MnAu4Cd3 (I4/mmm)

This crystal was derived from MnAu4Zn3 (I4/mmm) by replacing Zn by Cd.

Structure relaxed by PBEsol in the program VASP. Relaxed separately: the machine-learned potential MACE-MPA-0.

Computing times, on virtual CPUs of a shared Intel Xeon server
Method | k-points | One run
PBEsol (VASP) | 8×8×8 | not given
r2SCAN (VASP) | 8×8×8 | not given
MACE-MPA-0 | n/a | under 1 s on 1 CPU
PBEsol+DMFT (w2dynamics) | 8×8×8 | 6.5 min on 8 CPUs
One run is the wall time to compute the 8-atom cell from scratch, at fixed geometry with those k-points, plus any analysis of its bands, orbitals and charges, which differs between methods. DMFT's k-points and times are for primitive cells, which can have fewer atoms, and one run covers its bands and all the iterations of its loop.

The formation energy's elemental references include antiferromagnetic fcc Mn. The anisotropy is the energy with the spins across an axis, as a mean over such directions, less that with them along it. Here that axis is the crystal's main axis of symmetry. It is the spin-orbit part alone, with no dipolar or shape energy, for a perfectly ordered crystal at 0 K, from the magnetic force theorem on a finer k-mesh than the one listed (in the first method, 14×14×14). In tests on 17 metals, PBEsol gave the measured sign for 16, but came within a factor of two for only 10. Bulk MnAu4Cd3 was computed with parallel spins. At its relaxed geometry under PBEsol, one antiparallel start ends about 35 meV per magnetic atom higher, and no other order was tried.

The crystal is tetragonal (I4/mmm). Its primitive cell in extended XYZ format, in Å:
8
Lattice="0 -4.6849 0 -4.6849 0 0 2.3424 -2.3424 -6.4404" pbc="T T T"
Mn 0 0 0
Cd -2.342 -2.342 0
Cd -2.342 -2.342 -3.257
Cd 0 -4.685 -3.184
Au -2.342 -4.685 -4.903
Au 0 -2.342 -1.538
Au 0 -2.342 -4.903
Au -2.342 -4.685 -1.538

At 0 K, MACE-MPA-0 finds no imaginary vibration in a supercell of 64 atoms.

Formation energy (eV/atom): PBEsol gives −0.113, MACE-MPA-0 gives −0.142
Spin moment per atom (μB): PBEsol gives 0.51
Volume per atom (Å³): PBEsol gives 17.67, MACE-MPA-0 gives 18.84
Magnetocrystalline anisotropy (positive for an easy axis), in meV/atom: PBEsol gives −0.219

It has no band gap in PBEsol. Dynamical mean-field theory (PBEsol+DMFT in w2dynamics; U = 6 eV and J = 0.76 eV on Mn d) describes the paramagnet at 600 K. Such results depend on U and J. The paramagnet is a metal whose carriers scatter strongly off the large moments of Mn, so no mass enhancement is given. It has unscreened d moments of up to 3.8 μB.